Y2Zr2GeSi (P4mm)

This crystal was modelled from Y2Ti2GeSi (P4mm) by replacing Ti by Zr.

How was it computed?
The geometry is from r2SCAN (our DFT code, 500 eV cutoff) under symmetry constraints. Values from PBEsol (our DFT code) follow a separate relaxation.

Computing times, on virtual CPUs of a shared AMD EPYC server
Method | k-points | One run
r2SCAN (our DFT code) | 9×9×5 | 57 s on 1 CPU
PBEsol (our DFT code) | 9×9×5 | 37 s on 1 CPU
SCAN (GPAW) | 9×9×5 | not given
HSE06 (our DFT code) | 7×7×4 | 1.7 min on 2 CPUs
One run is the wall time to compute the 6-atom cell from scratch, at fixed geometry with those k-points, plus any analysis of its bands, orbitals and charges, which differs between methods.

The plasma energy is the unscreened one, from the bands' slopes on the Fermi surface, which was sampled on a fine grid of its own, and not on the k-mesh. It is not the plasmon's energy, which is shifted by transitions between bands. Among metals that have been measured, Drude fits to optical data mostly come within 10% of such values for simple and noble metals. They are up to about 40% lower for transition metals and their compounds, and lower still for strongly correlated ones. The mean over directions is a root mean square, and can be far from the value in any one direction: here the values in the basal plane and along c differ by a factor of up to 1.8. The resistivity is only the part that phonons cause in a perfect, ordered crystal, by the Boltzmann equation with harmonic phonons and no thermal expansion. In tests, half of 74 compounds measured 1.1 to 2 times r2SCAN's value, or 1.2 to 2.1 times PBEsol's, in part from their defects. A quarter measured more, carbides often several times as much, and a few about a third less than was computed. The mean over directions is the inverse of the mean conductivity, and is near a polycrystal's value.

Where are the atoms?
{"space_group": "P4mm (No. 99)", "abc_angstrom": [4.19, 4.19, 7.875], "angles": [90, 90, 90], "sites": [["Si", "1b", 0.5, 0.5, 0.9164], ["Zr", "2c", 0, 0.5, 0.6619], ["Ge", "1a", 0, 0, 0.3971], ["Y", "1a", 0, 0, 0.005], ["Y", "1b", 0.5, 0.5, 0.3095]]}

What does the calculation predict?
Formation energy (eV/atom): r2SCAN gives −0.781, PBEsol gives −0.749
Volume per atom (Å³): r2SCAN gives 23.05, PBEsol gives 22.18
Resistivity from phonons at 300 K (mean over directions), in μΩ cm: r2SCAN gives 66.7, PBEsol gives 56.6
Drude plasma energy (mean over directions), in eV: r2SCAN gives 2.81, PBEsol gives 3.12

It has no band gap in r2SCAN, and the states at the Fermi level are mainly Zr d and Y d. It has none in HSE06 either.

What is known of its stability?
At 0 K, r2SCAN finds no imaginary vibration in a supercell of 108 atoms.